Relaxed structures: BaYF5

In BaYF5, one Y atom in 4 was replaced by Ti or Gd. All runs used one cell of 28 atoms, in which the atoms and the lattice relaxed.

BaYF5 (P4/mmm), relaxed in PBEsol (VASP):
{"group": "P4/mmm", "cell": {"a": 3.832, "c": 6.577}, "sites": [["Ba", "1a", 0, 0, 0], ["F", "1c", 0.5, 0.5, 0], ["F", "4i", 0, 0.5, 0.3123], ["Y", "1d", 0.5, 0.5, 0.5]]}

Ti substituting for Y in BaYF5 (P4/mmm), 1 in 4, spin-polarized, relaxed in PBEsol (VASP):
{"group": "I4/mmm", "cell": {"a": 7.56, "c": 13.151}, "sites": [["Ba", "8f", 0.25, 0.25, 0.25], ["F", "4d", 0, 0.5, 0.25], ["F", "4e", 0, 0, 0.2416], ["F", "16n", 0, 0.2369, 0.4099], ["F", "16n", 0, 0.2524, 0.094], ["Ti", "2b", 0, 0, 0.5], ["Y", "2a", 0, 0, 0], ["Y", "4c", 0, 0.5, 0]]}

Ti substituting for Y in BaYF5 (P4/mmm), 1 in 4, spin-polarized, relaxed in r2SCAN (VASP):
{"group": "I4/mmm", "cell": {"a": 7.615, "c": 13.217}, "sites": [["Ba", "8f", 0.25, 0.25, 0.25], ["F", "4d", 0, 0.5, 0.25], ["F", "4e", 0, 0, 0.2411], ["F", "16n", 0, 0.237, 0.4103], ["F", "16n", 0, 0.2524, 0.0937], ["Ti", "2b", 0, 0, 0.5], ["Y", "2a", 0, 0, 0], ["Y", "4c", 0, 0.5, 0]]}

Gd substituting for Y in BaYF5 (P4/mmm), 1 in 4, spin-polarized, relaxed in PBEsol (VASP):
{"group": "I4/mmm", "cell": {"a": 7.691, "c": 13.148}, "sites": [["Ba", "8f", 0.25, 0.25, 0.25], ["F", "4d", 0, 0.5, 0.25], ["F", "4e", 0, 0, 0.2522], ["F", "16n", 0, 0.2494, 0.0938], ["F", "16n", 0, 0.2533, 0.4053], ["Gd", "2b", 0, 0, 0.5], ["Y", "2a", 0, 0, 0], ["Y", "4c", 0, 0.5, 0]]}

Gd substituting for Y in BaYF5 (P4/mmm), 1 in 4, spin-polarized, relaxed in r2SCAN (VASP):
{"group": "I4/mmm", "cell": {"a": 7.745, "c": 13.223}, "sites": [["Ba", "8f", 0.25, 0.25, 0.25], ["F", "4d", 0, 0.5, 0.25], ["F", "4e", 0, 0, 0.2525], ["F", "16n", 0, 0.2494, 0.0936], ["F", "16n", 0, 0.2533, 0.4056], ["Gd", "2b", 0, 0, 0.5], ["Y", "2a", 0, 0, 0], ["Y", "4c", 0, 0.5, 0]]}
